In2GaNSb2 (Imm2)

This crystal was built from In2GaPSb2 (Imm2; itself made from InSb by substitution) by replacing P by N.

How was it computed?
Structure relaxed by PBE in the program VASP. Relaxed separately: the machine-learned potential PET-OMat-S.

Computing times, on virtual CPUs of a shared server
Method | k-points | One run
PBE (VASP) | 9×9×9 | 2.6 min on 2 CPUs
r2SCAN+rVV10 (VASP) | 9×9×9 | 12 min on 2 CPUs
PET-OMat-S | n/a | under 1 s on 1 CPU
One run is the wall time to compute the 6-atom cell from scratch, at fixed geometry with those k-points, plus any analysis of its bands, orbitals and charges, which differs between methods.

The cell's proportions changed by 42% as it relaxed. A machine-learned potential finds that this structure, once disturbed, distorts and gains at least 5 meV per atom. The density of states is a broadened average over interpolated bands, and can be 20% or more from the value at the Fermi level itself.

Where are the atoms?
The crystal is orthorhombic, Imm2 (No. 44), with a = 3.352 Å, b = 14.366 Å, c = 6.178 Å. Its sites are N 2b (1/2, 0, 0.245); Ga 2a (0, 0, 0.069); In 4d (0, 0.3602, 0.905); Sb 4d (0, 0.1549, 0.813).

What does the calculation predict?
Method | Formation energy (eV/atom) | Volume per atom (Å³) | Bulk modulus (GPa) | Density of states at E_F (states/eV per atom)
PBE | 0.105 | 24.79 | n/a | 0.42
PET-OMat-S | 0.078 | 25.19 | 48 | n/a

It has no band gap in PBE.

What is known of its stability?
At 0 K, PET-OMat-S finds a vibration that is very soft or unstable. In PBE it is unstable against its elements.